Relaxed structures: Ge2Si3C3Sn2

In Ge2Si3C3Sn2, every Ge atom was replaced by V, Zr, Nb or Pb. Each began in the structure of Ge2Si3C3Sn2, and the atoms and the lattice relaxed within its symmetry.

Zr2Si3C3Sn2 (P3m1), unstable to distortion according to a learned potential, relaxed in rev-vdW-DF2 (VASP):
{"group": "P3m1", "cell": {"a": 3.194, "c": 18.692}, "sites": [["C", "1b", "1/3", "2/3", 0.1635], ["C", "1b", "1/3", "2/3", 0.7662], ["C", "1c", "2/3", "1/3", 0.2957], ["Si", "1a", 0, 0, 0.7985], ["Si", "1b", "1/3", "2/3", 0.0637], ["Si", "1c", "2/3", "1/3", 0.198], ["Sn", "1a", 0, 0, 0.3539], ["Sn", "1b", "1/3", "2/3", 0.6456], ["Zr", "1a", 0, 0, 0.5135], ["Zr", "1a", 0, 0, 0.9515]]}

Nb2Si3C3Sn2 (P3m1), unstable to distortion according to a learned potential, relaxed in rev-vdW-DF2 (VASP):
{"group": "P3m1", "cell": {"a": 3.133, "c": 18.206}, "sites": [["C", "1b", "1/3", "2/3", 0.1599], ["C", "1b", "1/3", "2/3", 0.7685], ["C", "1c", "2/3", "1/3", 0.2962], ["Nb", "1a", 0, 0, 0.5143], ["Nb", "1a", 0, 0, 0.9503], ["Si", "1a", 0, 0, 0.8023], ["Si", "1b", "1/3", "2/3", 0.0576], ["Si", "1c", "2/3", "1/3", 0.1959], ["Sn", "1a", 0, 0, 0.3602], ["Sn", "1b", "1/3", "2/3", 0.6446]]}

Pb2Si3C3Sn2 (P3m1), unstable to distortion according to a learned potential, relaxed in rev-vdW-DF2 (VASP):
{"group": "P3m1", "cell": {"a": 3.245, "c": 20.464}, "sites": [["C", "1b", "1/3", "2/3", 0.1751], ["C", "1b", "1/3", "2/3", 0.77], ["C", "1c", "2/3", "1/3", 0.2953], ["Pb", "1a", 0, 0, 0.4912], ["Pb", "1a", 0, 0, 0.9353], ["Si", "1a", 0, 0, 0.7942], ["Si", "1b", "1/3", "2/3", 0.0828], ["Si", "1c", "2/3", "1/3", 0.2054], ["Sn", "1a", 0, 0, 0.3443], ["Sn", "1b", "1/3", "2/3", 0.6565]]}

Nb2Si3C3Sn2 (P3m1), held on the lattice of Ge2Si3C3Sn2, relaxed in rev-vdW-DF2 (VASP):
{"group": "P3m1", "cell": {"a": 3.286, "c": 17.83}, "sites": [["C", "1b", "1/3", "2/3", 0.1613], ["C", "1b", "1/3", "2/3", 0.7683], ["C", "1c", "2/3", "1/3", 0.299], ["Nb", "1a", 0, 0, 0.5155], ["Nb", "1a", 0, 0, 0.9519], ["Si", "1a", 0, 0, 0.8014], ["Si", "1b", "1/3", "2/3", 0.0569], ["Si", "1c", "2/3", "1/3", 0.1968], ["Sn", "1a", 0, 0, 0.3563], ["Sn", "1b", "1/3", "2/3", 0.6426]]}
